Relaxed structures: La8Pd2Se2S3O

Hydrostatic pressure was applied to La8Pd2Se2S3O. The atoms and the lattice relaxed at each pressure.

La8Pd2Se2S3O (C2/m), relaxed in r2SCAN (VASP):
{"group": "C2/m", "cell": {"a": 14.562, "b": 8.215, "c": 8.4, "beta": 124.38}, "sites": [["La", "4i", 0.2441, 0.5, 0.2418], ["La", "4i", 0.2463, 0, 0.2464], ["La", "8j", 0.0065, 0.2667, 0.2317], ["O", "2b", 0, 0.5, 0], ["Pd", "4e", 0.25, 0.25, 0], ["S", "2a", 0, 0, 0], ["S", "4f", 0.25, 0.25, 0.5], ["Se", "2c", 0, 0, 0.5], ["Se", "2d", 0, 0.5, 0.5]]}

La8Pd2Se2S3O (C2/m), at 1.5 GPa, relaxed in r2SCAN (VASP):
{"group": "C2/m", "cell": {"a": 14.456, "b": 8.166, "c": 8.355, "beta": 124.45}, "sites": [["La", "4i", 0.2431, 0.5, 0.2417], ["La", "4i", 0.2463, 0, 0.2473], ["La", "8j", 0.0066, 0.2661, 0.2322], ["O", "2b", 0, 0.5, 0], ["Pd", "4e", 0.25, 0.25, 0], ["S", "2a", 0, 0, 0], ["S", "4f", 0.25, 0.25, 0.5], ["Se", "2c", 0, 0, 0.5], ["Se", "2d", 0, 0.5, 0.5]]}

La8Pd2Se2S3O (C2/m), at 1.5 GPa, relaxed in PBEsol (Quantum ESPRESSO):
{"group": "C2/m", "cell": {"a": 14.268, "b": 8.063, "c": 8.28, "beta": 124.98}, "sites": [["La", "4i", 0.2402, 0.5, 0.2427], ["La", "4i", 0.2463, 0, 0.2511], ["La", "8j", 0.0063, 0.2642, 0.234], ["O", "2b", 0, 0.5, 0], ["Pd", "4e", 0.25, 0.25, 0], ["S", "2a", 0, 0, 0], ["S", "4f", 0.25, 0.25, 0.5], ["Se", "2c", 0, 0, 0.5], ["Se", "2d", 0, 0.5, 0.5]]}

La8Pd2Se2S3O (C2/m), at 3 GPa, relaxed in r2SCAN (VASP):
{"group": "C2/m", "cell": {"a": 14.362, "b": 8.122, "c": 8.314, "beta": 124.53}, "sites": [["La", "4i", 0.242, 0.5, 0.2413], ["La", "4i", 0.2463, 0, 0.2482], ["La", "8j", 0.0065, 0.2657, 0.2328], ["O", "2b", 0, 0.5, 0], ["Pd", "4e", 0.25, 0.25, 0], ["S", "2a", 0, 0, 0], ["S", "4f", 0.25, 0.25, 0.5], ["Se", "2c", 0, 0, 0.5], ["Se", "2d", 0, 0.5, 0.5]]}

La8Pd2Se2S3O (C2/m), at 3 GPa, relaxed in PBEsol (Quantum ESPRESSO):
{"group": "C2/m", "cell": {"a": 14.188, "b": 8.017, "c": 8.243, "beta": 125.04}, "sites": [["La", "4i", 0.2395, 0.5, 0.2425], ["La", "4i", 0.2463, 0, 0.2515], ["La", "8j", 0.0062, 0.2639, 0.2342], ["O", "2b", 0, 0.5, 0], ["Pd", "4e", 0.25, 0.25, 0], ["S", "2a", 0, 0, 0], ["S", "4f", 0.25, 0.25, 0.5], ["Se", "2c", 0, 0, 0.5], ["Se", "2d", 0, 0.5, 0.5]]}

La8Pd2Se2S3O (C2/m), at 4.5 GPa, relaxed in r2SCAN (VASP):
{"group": "C2/m", "cell": {"a": 14.277, "b": 8.078, "c": 8.277, "beta": 124.6}, "sites": [["La", "4i", 0.2413, 0.5, 0.2414], ["La", "4i", 0.2463, 0, 0.2488], ["La", "8j", 0.0064, 0.2654, 0.2329], ["O", "2b", 0, 0.5, 0], ["Pd", "4e", 0.25, 0.25, 0], ["S", "2a", 0, 0, 0], ["S", "4f", 0.25, 0.25, 0.5], ["Se", "2c", 0, 0, 0.5], ["Se", "2d", 0, 0.5, 0.5]]}

La8Pd2Se2S3O (C2/m), at 4.5 GPa, relaxed in PBEsol (Quantum ESPRESSO):
{"group": "C2/m", "cell": {"a": 14.114, "b": 7.972, "c": 8.211, "beta": 125.1}, "sites": [["La", "4i", 0.2389, 0.5, 0.2422], ["La", "4i", 0.2463, 0, 0.2518], ["La", "8j", 0.0061, 0.2636, 0.2343], ["O", "2b", 0, 0.5, 0], ["Pd", "4e", 0.25, 0.25, 0], ["S", "2a", 0, 0, 0], ["S", "4f", 0.25, 0.25, 0.5], ["Se", "2c", 0, 0, 0.5], ["Se", "2d", 0, 0.5, 0.5]]}
